Relaxed structures: HfZrWMo3

Biaxial strain was applied to HfZrWMo3 in the (0001) plane. Positive strain is tensile. Indices refer to the conventional cell of the ordered crystal (R3m). On the cubic axes of the simpler crystal in which Mo and W aren't told apart, (0001) is of the type {111}. The atoms and the rest of the lattice relaxed, so that the only stress is the imposed one.

HfZrWMo3 (R3m), -3% biaxial strain in the (0001) plane, relaxed in PBEsol:
{"group": "R3m", "cell": {"a": 5.148, "c": 13.495}, "sites": [["Hf", "3a", 0, 0, 0.9997], ["Mo", "9b", 0.1667, 0.3334, 0.2084], ["W", "3a", 0, 0, 0.375], ["Zr", "3a", 0, 0, 0.7503]]}

HfZrWMo3 (R3m), -1.5% biaxial strain in the (0001) plane, relaxed in PBEsol:
{"group": "R3m", "cell": {"a": 5.228, "c": 13.301}, "sites": [["Hf", "3a", 0, 0, 0.0002], ["Mo", "9b", 0.0001, 0.5, 0.125], ["W", "3a", 0, 0, 0.625], ["Zr", "3a", 0, 0, 0.2498]]}

HfZrWMo3 (R3m), +1.5% biaxial strain in the (0001) plane, relaxed in PBEsol:
{"group": "R3m", "cell": {"a": 5.387, "c": 12.908}, "sites": [["Hf", "3a", 0, 0, 0.0002], ["Mo", "9b", 0.1667, 0.3333, 0.2083], ["W", "3a", 0, 0, 0.375], ["Zr", "3a", 0, 0, 0.7499]]}

HfZrWMo3 (R3m), +3% biaxial strain in the (0001) plane, relaxed in PBEsol:
{"group": "R3m", "cell": {"a": 5.467, "c": 12.721}, "sites": [["Hf", "3a", 0, 0, 0.0005], ["Mo", "9b", 0, 0.5, 0.875], ["W", "3a", 0, 0, 0.375], ["Zr", "3a", 0, 0, 0.7495]]}

HfZrWMo3 (R3m), +3% biaxial strain in the (0001) plane, other dimensions held, relaxed in PBEsol:
{"group": "R3m", "cell": {"a": 5.467, "c": 13.103}, "sites": [["Hf", "3a", 0, 0, 0.0003], ["Mo", "9b", 0, 0.5, 0.875], ["W", "3a", 0, 0, 0.375], ["Zr", "3a", 0, 0, 0.7498]]}
